Relaxed structures: PdTe2

In PdTe2, every Pd atom was replaced by Ni or Pt. Each began in the structure of PdTe2, and the atoms and the lattice relaxed within its symmetry.

PdTe2 (Pa-3), relaxed in SCAN (VASP):
{"group": "Pa-3", "cell": {"a": 6.588}, "sites": [["Pd", "4b", 0, 0, 0.5], ["Te", "8c", 0.1304, 0.1304, 0.1304]]}

PdTe2 (Pa-3), relaxed in LDA (SIESTA):
{"group": "Pa-3", "cell": {"a": 6.579}, "sites": [["Pd", "4b", 0, 0, 0.5], ["Te", "8c", 0.1311, 0.1311, 0.1311]]}

NiTe2 (Pa-3), relaxed in SCAN (VASP):
{"group": "Pa-3", "cell": {"a": 6.32}, "sites": [["Ni", "4b", 0, 0, 0.5], ["Te", "8c", 0.1355, 0.1355, 0.1355]]}

PtTe2 (Pa-3), relaxed in SCAN (VASP):
{"group": "Pa-3", "cell": {"a": 6.572}, "sites": [["Pt", "4b", 0, 0, 0.5], ["Te", "8c", 0.137, 0.137, 0.137]]}

PtTe2 (Pa-3), relaxed in LDA (SIESTA):
{"group": "Pa-3", "cell": {"a": 6.602}, "sites": [["Pt", "4b", 0, 0, 0.5], ["Te", "8c", 0.1346, 0.1346, 0.1346]]}

NiTe2 (Pa-3), held on the lattice of PdTe2, relaxed in SCAN (VASP):
{"group": "Pa-3", "cell": {"a": 6.59}, "sites": [["Ni", "4b", 0, 0, 0.5], ["Te", "8c", 0.1313, 0.1313, 0.1313]]}
